Relaxed structures: MnH2

Hydrostatic pressure was applied to MnH2. The atoms and the lattice relaxed at each pressure.

MnH2 (I4/mmm), spin-polarized, not the ground state, relaxed in rVV10 (our DFT code):
{"group": "I4/mmm", "cell": {"a": 2.962, "c": 4.197}, "sites": [["H", "4d", 0, 0.5, 0.25], ["Mn", "2a", 0, 0, 0]]}

MnH2 (I4/mmm), spin-polarized, not the ground state, relaxed in MS-B86bl (VASP):
{"group": "I4/mmm", "cell": {"a": 2.989, "c": 4.338}, "sites": [["H", "4d", 0, 0.5, 0.25], ["Mn", "2a", 0, 0, 0]]}

MnH2 (I4/mmm), spin-polarized, not the ground state, relaxed in LDA (SIESTA):
{"group": "I4/mmm", "cell": {"a": 2.785, "c": 3.941}, "sites": [["H", "4d", 0, 0.5, 0.25], ["Mn", "2a", 0, 0, 0]]}

MnH2 (I4/mmm), at 5 GPa, spin-polarized, not the ground state, relaxed in PBEsol (VASP) (doubtful):
{"group": "I4/mmm", "cell": {"a": 2.872, "c": 3.979}, "sites": [["H", "4d", 0, 0.5, 0.25], ["Mn", "2a", 0, 0, 0]]}

MnH2 (I4/mmm), at 10 GPa, spin-polarized, not the ground state, relaxed in PBEsol (VASP):
{"group": "I4/mmm", "cell": {"a": 2.771, "c": 3.922}, "sites": [["H", "4d", 0, 0.5, 0.25], ["Mn", "2a", 0, 0, 0]]}

MnH2 (I4/mmm), at 10 GPa, spin-polarized, not the ground state, relaxed in rVV10 (our DFT code):
{"group": "I4/mmm", "cell": {"a": 2.822, "c": 3.993}, "sites": [["H", "4d", 0, 0.5, 0.25], ["Mn", "2a", 0, 0, 0]]}

MnH2 (I4/mmm), at 10 GPa, spin-polarized, not the ground state, relaxed in MS-B86bl (VASP):
{"group": "I4/mmm", "cell": {"a": 2.882, "c": 4.063}, "sites": [["H", "4d", 0, 0.5, 0.25], ["Mn", "2a", 0, 0, 0]]}

MnH2 (I4/mmm), at 10 GPa, spin-polarized, not the ground state, relaxed in LDA (SIESTA):
{"group": "I4/mmm", "cell": {"a": 2.75, "c": 3.893}, "sites": [["H", "4d", 0, 0.5, 0.25], ["Mn", "2a", 0, 0, 0]]}

MnH2 (I4/mmm), at 15 GPa, spin-polarized, not the ground state, relaxed in PBEsol (VASP):
{"group": "I4/mmm", "cell": {"a": 2.754, "c": 3.898}, "sites": [["H", "4d", 0, 0.5, 0.25], ["Mn", "2a", 0, 0, 0]]}

MnH2 (I4/mmm), at 15 GPa, spin-polarized, not the ground state, relaxed in rVV10 (our DFT code):
{"group": "I4/mmm", "cell": {"a": 2.803, "c": 3.966}, "sites": [["H", "4d", 0, 0.5, 0.25], ["Mn", "2a", 0, 0, 0]]}

MnH2 (I4/mmm), at 15 GPa, spin-polarized, not the ground state, relaxed in MS-B86bl (VASP):
{"group": "I4/mmm", "cell": {"a": 2.852, "c": 4.029}, "sites": [["H", "4d", 0, 0.5, 0.25], ["Mn", "2a", 0, 0, 0]]}

MnH2 (I4/mmm), at 15 GPa, spin-polarized, not the ground state, relaxed in LDA (SIESTA):
{"group": "I4/mmm", "cell": {"a": 2.735, "c": 3.869}, "sites": [["H", "4d", 0, 0.5, 0.25], ["Mn", "2a", 0, 0, 0]]}
